Crystal record: CsLaMnO4 (P4/nmm)

The starting structure is that of KLaTiO4 (P4/nmm), with Ti replaced by Mn, and K replaced by Cs.

VASP relaxed the atoms and the lattice in PBE+U, with PBE PAW potentials (O, Mn_pv, Cs_sv, La), a 520 eV cutoff, Gaussian smearing of 0.05 eV, U = 3.9 eV on Mn d and 6×6×2 k-points along the computed cell's own vectors. r2SCAN was run once at that geometry, with no U, from the same starting spins. The spins are collinear and spin–orbit coupling is left out, so no moment has an orbital part. An atom's moment is the part within a sphere round it, so the atoms' moments needn't add up to the cell's. In a test, such moments on V to Ni lay typically 0.2 to 0.4 μB from measured ordered moments. In a test, a search of spin orders like the one below ended with antiparallel spins for three in four known antiferromagnets, and with parallel ones for seven in eight ferromagnets.

Computing times, on virtual CPUs of a shared Intel Xeon server
Method | k-points | Work | Runs | Total CPU time
PBE+U (VASP) | 6×6×2 | 1 cell of 14 atoms, relaxed | 13 | 7 h
r2SCAN (VASP) | 6×6×2 | 1 cell of 14 atoms, fixed geometry | 1 | 54 min
A total includes any relaxation, mostly from another method's geometry, and further runs for band edges, spin states, other properties or references, whose cells and meshes can differ.

In a metal, r2SCAN tends to overstate moments. The PBE+U formation energy is against the pure elements, each relaxed by the same method but with no U on Mn. It includes the fitted corrections of Wang et al. (2021) that the Materials Project uses: −0.687 eV for each O and −1.668 eV for each Mn. In a test on known compounds, such values lay typically 0.05 eV per atom from measured enthalpies, and over 0.18 in one case of ten. It doesn't show whether the crystal is stable against other compounds.

Net spin moment of the 14-atom cell: PBE+U gives 6.00 μB, r2SCAN gives 6.00 μB
Formation energy: PBE+U gives −2.534 eV/atom
Volume: PBE+U gives 16.36 Å³ per atom

In PBE+U the state given has parallel spins, and no gap or one of under 0.1 eV. Its spins started with sizes of 5 μB on Mn. The crystal was first relaxed from a start with parallel spins, and two other patterns of signs were then tried at that geometry. The first state is the one given. The nearest other had antiparallel spins that cancel, and lay within 1 meV per atom of Mn of it, above or below. So small a difference leaves the true order open. The relaxation kept the symmetry of the atoms and their starting spins. Any distortions of under 0.02 Å were then averaged out.

The crystal is tetragonal (P4/nmm). Its 14-atom cell in POSCAR format:
CsLaMnO4
1.0
3.9103 0 0
0 3.9103 0
0 0 14.9785
O Mn Cs La
8 2 2 2
Direct
0 0 0.1961
0.5 0.5 0.1961
0.5 0.5 0.8039
0 0 0.8039
0 0.5 0.666
0.5 0 0.334
0 0.5 0.9347
0.5 0 0.0653
0.5 0 0.2164
0 0.5 0.7836
0 0.5 0.386
0.5 0 0.614
0 0.5 0.0943
0.5 0 0.9057

Spin moments in μB, in the same order of atoms:
PBE+U: −0.07 −0.07 −0.07 −0.07 −0.02 −0.02 −0.04 −0.04 3.14 3.14 0.00 0.00 0.00 0.00
r2SCAN: −0.01 −0.01 −0.01 −0.01 0.11 0.11 −0.02 −0.02 2.82 2.82 0.00 0.00 0.00 0.00